Computed properties of Sn2Cd2S3Se (P4/mmm)

Sn2Cd2S3Se was built from Pb2Cd2S3Se (P4/mmm; itself made from PbS by substitution) by replacing Pb by Sn.

Method
We optimised the atoms and lattice with plane-wave r2SCAN in VASP, keeping the symmetry. For comparison we relaxed it with PBEsol (VASP) and the machine-learned potential MACE-MPA-0.

Computing times, on virtual CPUs of a shared Intel Xeon server
Method | k-points | One run
r2SCAN (VASP) | 6×6×6 | not given
r2SCAN (GPAW) | 6×6×6 | 1.7 min on 6 CPUs
PBEsol (VASP) | 6×6×6 | not given
HSE06 (VASP) | 6×6×6 | not given
MACE-MPA-0 | n/a | under 1 s on 1 CPU
One run is the wall time to compute the 8-atom cell from scratch, at fixed geometry with those k-points, plus any analysis of its bands, orbitals and charges, which differs between methods. HSE06 (VASP) takes its exact exchange from every second k-point along each axis.

A machine-learned potential finds that this structure, once disturbed, distorts and gains at least 40 meV per atom. The formation energy's elemental references include the S8 molecule. The density of states is a broadened average over interpolated bands, and can be 20% or more from the value at the Fermi level itself.

Properties
Property | Method and value
Formation energy (eV/atom) | r2SCAN gives −0.508, PBEsol gives −0.455, MACE-MPA-0 gives −0.423
Volume per atom (Å³) | r2SCAN gives 22.99, PBEsol gives 22.29, MACE-MPA-0 gives 23.66
Bulk modulus (GPa) | MACE-MPA-0 gives 53
Density of states at E_F (states/eV per atom) | r2SCAN gives 0.14, PBEsol gives 0.17

It has no band gap in r2SCAN, and the states at the Fermi level are mainly Sn s, S p and Cd s. It has none in HSE06 either.

Stability
At 0 K, MACE-MPA-0 finds a vibration that is very soft or unstable.

Structure
data_Sn2Cd2S3Se
_symmetry_space_group_name_H-M 'P4/mmm'
_symmetry_Int_Tables_number 123
_cell_length_a 5.703
_cell_length_b 5.703
_cell_length_c 5.655
_cell_angle_alpha 90
_cell_angle_beta 90
_cell_angle_gamma 90
loop_
_atom_site_label
_atom_site_fract_x
_atom_site_fract_y
_atom_site_fract_z
S1 0 0.5 0.5
S2 0.5 0.5 0
Se1 0 0 0
Cd1 0.5 0.5 0.5
Cd2 0 0 0.5
Sn1 0 0.5 0